Relaxed structures: V3Mo

Films of V3Mo with (010) faces were cut to different thicknesses. Each has the bulk's composition, and bare surfaces. Indices refer to the conventional cell of the ordered crystal (Cmcm). On the cubic axes of the simpler crystal in which V and Mo aren't told apart, (010) is of the type {110}. The in-plane lattice was held at the bulk's, and all atoms relaxed.

V3Mo (Cmcm), relaxed in r2SCAN+SOC:
{"group": "Cmcm", "cell": {"a": 6.047, "b": 8.474, "c": 4.307}, "sites": [["Mo", "4c", 0, 0.3709, 0.25], ["V", "4c", 0, 0.1182, 0.75], ["V", "8g", 0.2494, 0.3756, 0.75]]}

The (010) surface of V3Mo (Cmcm), 4.2 Å film, relaxed in r2SCAN:
8
Lattice="4.3073 0 0 0 6.0473 0 0 0 15.1629" pbc="T T F"
Mo 3.23 0 6.555
V 1.077 1.488 6.643
V 1.077 4.559 6.643
V 3.23 3.024 6.78
V 1.077 3.024 8.383
V 3.23 1.488 8.52
V 3.23 4.559 8.52
Mo 1.077 0 8.608

The (010) surface of V3Mo (Cmcm), 4.2 Å film, relaxed in PBEsol:
8
Lattice="4.2815 0 0 0 5.9964 0 0 0 15.1629" pbc="T T F"
Mo 3.211 0 6.568
V 1.07 1.489 6.646
V 1.07 4.508 6.646
V 3.211 2.998 6.74
V 1.07 2.998 8.422
V 3.211 1.489 8.517
V 3.211 4.508 8.517
Mo 1.07 0 8.595

The (010) surface of V3Mo (Cmcm), 4.2 Å film, relaxed in r2SCAN+SOC:
8
Lattice="4.3075 0 0 0 6.0473 0 0 0 15.1629" pbc="T T F"
Mo 3.231 0 6.555
V 1.077 1.488 6.642
V 1.077 4.559 6.642
V 3.231 3.024 6.78
V 1.077 3.024 8.383
V 3.231 1.488 8.521
V 3.231 4.559 8.521
Mo 1.077 0 8.608

The (010) surface of V3Mo (Cmcm), 8.4 Å film, relaxed in r2SCAN:
16
Lattice="4.3073 0 0 0 6.0473 0 0 0 19.3654" pbc="T T F"
Mo 3.23 0 6.516
V 1.077 1.487 6.634
V 1.077 4.56 6.634
V 3.23 3.024 6.688
Mo 1.077 0 8.642
V 3.23 1.505 8.603
V 1.077 3.024 8.572
V 3.23 4.542 8.603
Mo 3.23 3.024 10.723
V 3.23 0 10.794
V 1.077 1.519 10.762
V 1.077 4.529 10.762
V 1.077 0 12.678
V 3.23 1.537 12.731
V 3.23 4.511 12.731
Mo 1.077 3.024 12.85

The (010) surface of V3Mo (Cmcm), 8.4 Å film, relaxed in PBEsol:
16
Lattice="4.2815 0 0 0 5.9964 0 0 0 19.3654" pbc="T T F"
Mo 3.211 0 6.536
V 1.07 1.481 6.649
V 1.07 4.515 6.649
V 3.211 2.998 6.686
Mo 1.07 0 8.645
V 3.211 1.496 8.61
V 1.07 2.998 8.589
V 3.211 4.5 8.61
Mo 3.211 2.998 10.72
V 3.211 0 10.776
V 1.07 1.502 10.755
V 1.07 4.494 10.755
V 1.07 0 12.679
V 3.211 1.517 12.717
V 3.211 4.48 12.717
Mo 1.07 2.998 12.829

The (010) surface of V3Mo (Cmcm), 8.4 Å film, relaxed in r2SCAN+SOC:
16
Lattice="4.3075 0 0 0 6.0473 0 0 0 19.3654" pbc="T T F"
Mo 3.231 0 6.516
V 1.077 1.487 6.634
V 1.077 4.56 6.634
V 3.231 3.024 6.689
Mo 1.077 0 8.642
V 3.231 1.505 8.603
V 1.077 3.024 8.572
V 3.231 4.542 8.603
Mo 3.231 3.024 10.723
V 3.231 0 10.793
V 1.077 1.519 10.762
V 1.077 4.529 10.762
V 1.077 0 12.677
V 3.231 1.537 12.731
V 3.231 4.511 12.731
Mo 1.077 3.024 12.849

The (010) surface of V3Mo (Cmcm), 12.6 Å film, relaxed in r2SCAN:
24
Lattice="4.3073 0 0 0 6.0473 0 0 0 23.5679" pbc="T T F"
Mo 3.23 0 6.499
V 1.077 1.484 6.618
V 1.077 4.563 6.618
V 3.23 3.024 6.67
Mo 1.077 0 8.641
V 3.23 1.509 8.61
V 1.077 3.024 8.568
V 3.23 4.538 8.61
Mo 3.23 3.024 10.704
V 3.23 0 10.793
V 1.077 1.52 10.751
V 1.077 4.528 10.751
V 1.077 0 12.775
V 3.23 1.52 12.817
V 3.23 4.528 12.817
Mo 1.077 3.024 12.864
Mo 3.23 0 14.927
V 1.077 1.509 14.958
V 3.23 3.024 15
V 1.077 4.538 14.958
V 1.077 3.024 16.898
V 3.23 1.484 16.95
V 3.23 4.563 16.95
Mo 1.077 0 17.068

The (010) surface of V3Mo (Cmcm), 12.6 Å film, relaxed in PBEsol:
24
Lattice="4.2815 0 0 0 5.9964 0 0 0 23.5679" pbc="T T F"
Mo 3.211 0 6.533
V 1.07 1.479 6.643
V 1.07 4.517 6.643
V 3.211 2.998 6.684
V 3.211 1.502 8.628
V 1.07 2.998 8.599
V 3.211 4.495 8.628
Mo 1.07 0 8.658
Mo 3.211 2.998 10.714
V 3.211 0 10.785
V 1.07 1.502 10.757
V 1.07 4.495 10.757
V 1.07 0 12.783
V 3.211 1.502 12.811
V 3.211 4.495 12.811
Mo 1.07 2.998 12.854
Mo 3.211 0 14.91
V 1.07 1.502 14.94
V 1.07 4.495 14.94
V 3.211 2.998 14.969
V 3.211 1.479 16.925
V 1.07 2.998 16.884
V 3.211 4.517 16.925
Mo 1.07 0 17.035

The (010) surface of V3Mo (Cmcm), 12.6 Å film, relaxed in r2SCAN+SOC:
24
Lattice="4.3075 0 0 0 6.0473 0 0 0 23.5679" pbc="T T F"
Mo 3.231 0 6.5
V 1.077 1.484 6.617
V 1.077 4.563 6.617
V 3.231 3.024 6.672
Mo 1.077 0 8.641
V 3.231 1.509 8.61
V 1.077 3.024 8.568
V 3.231 4.538 8.61
Mo 3.231 3.024 10.704
V 3.231 0 10.793
V 1.077 1.52 10.752
V 1.077 4.528 10.752
V 1.077 0 12.775
V 3.231 1.52 12.816
V 3.231 4.528 12.816
Mo 1.077 3.024 12.864
Mo 3.231 0 14.927
V 1.077 1.509 14.958
V 3.231 3.024 14.999
V 1.077 4.538 14.958
V 1.077 3.024 16.896
V 3.231 1.484 16.951
V 3.231 4.563 16.951
Mo 1.077 0 17.068

The (010) surface of V3Mo (Cmcm), 16.8 Å film, relaxed in r2SCAN:
32
Lattice="4.3073 0 0 0 6.0473 0 0 0 27.7704" pbc="T T F"
Mo 3.23 0 6.48
V 1.077 1.484 6.599
V 1.077 4.563 6.599
V 3.23 3.024 6.66
Mo 1.077 0 8.62
V 3.23 1.508 8.588
V 1.077 3.024 8.554
V 3.23 4.539 8.588
V 1.077 1.519 10.726
Mo 3.23 3.024 10.688
V 1.077 4.528 10.726
V 3.23 0 10.77
V 1.077 0 12.764
V 3.23 1.516 12.819
V 3.23 4.532 12.819
Mo 1.077 3.024 12.866
Mo 3.23 0 14.904
V 1.077 1.508 14.952
V 3.23 3.024 15.007
V 1.077 4.539 14.952
V 3.23 1.504 17.044
V 1.077 3.024 17.001
V 3.23 4.543 17.044
Mo 1.077 0 17.082
V 3.23 0 19.217
V 1.077 1.515 19.182
Mo 3.23 3.024 19.151
V 1.077 4.532 19.182
V 1.077 0 21.111
V 3.23 1.54 21.171
V 3.23 4.508 21.171
Mo 1.077 3.024 21.291

The (010) surface of V3Mo (Cmcm), 16.8 Å film, relaxed in PBEsol:
32
Lattice="4.2815 0 0 0 5.9964 0 0 0 27.7704" pbc="T T F"
Mo 3.211 0 6.528
V 1.07 1.481 6.64
V 1.07 4.516 6.64
V 3.211 2.998 6.683
Mo 1.07 0 8.65
V 3.211 1.5 8.62
V 1.07 2.998 8.597
V 3.211 4.496 8.62
V 1.07 1.502 10.745
Mo 3.211 2.998 10.712
V 1.07 4.495 10.745
V 3.211 0 10.777
V 1.07 0 12.787
V 3.211 1.497 12.826
V 3.211 4.499 12.826
Mo 1.07 2.998 12.868
Mo 3.211 0 14.902
V 1.07 1.501 14.944
V 1.07 4.495 14.944
V 3.211 2.998 14.983
V 3.211 1.497 17.026
V 1.07 2.998 16.993
V 3.211 4.5 17.026
Mo 1.07 0 17.059
Mo 3.211 2.998 19.121
V 3.211 0 19.174
V 1.07 1.498 19.15
V 1.07 4.498 19.15
V 1.07 0 21.087
V 3.211 1.518 21.13
V 3.211 4.479 21.13
Mo 1.07 2.998 21.242

The (010) surface of V3Mo (Cmcm), 16.8 Å film, relaxed in r2SCAN+SOC:
32
Lattice="4.3075 0 0 0 6.0473 0 0 0 27.7704" pbc="T T F"
Mo 3.231 0 6.48
V 1.077 1.485 6.599
V 1.077 4.563 6.599
V 3.231 3.024 6.658
Mo 1.077 0 8.619
V 3.231 1.508 8.588
V 1.077 3.024 8.554
V 3.231 4.539 8.588
V 1.077 1.519 10.726
Mo 3.231 3.024 10.688
V 1.077 4.528 10.726
V 3.231 0 10.769
V 1.077 0 12.764
V 3.231 1.516 12.818
V 3.231 4.532 12.818
Mo 1.077 3.024 12.866
Mo 3.231 0 14.905
V 1.077 1.508 14.952
V 3.231 3.024 15.007
V 1.077 4.539 14.952
V 3.231 1.504 17.044
V 1.077 3.024 17.001
V 3.231 4.543 17.044
Mo 1.077 0 17.082
V 3.231 0 19.217
V 1.077 1.515 19.182
Mo 3.231 3.024 19.151
V 1.077 4.532 19.182
V 1.077 0 21.112
V 3.231 1.539 21.172
V 3.231 4.508 21.172
Mo 1.077 3.024 21.291
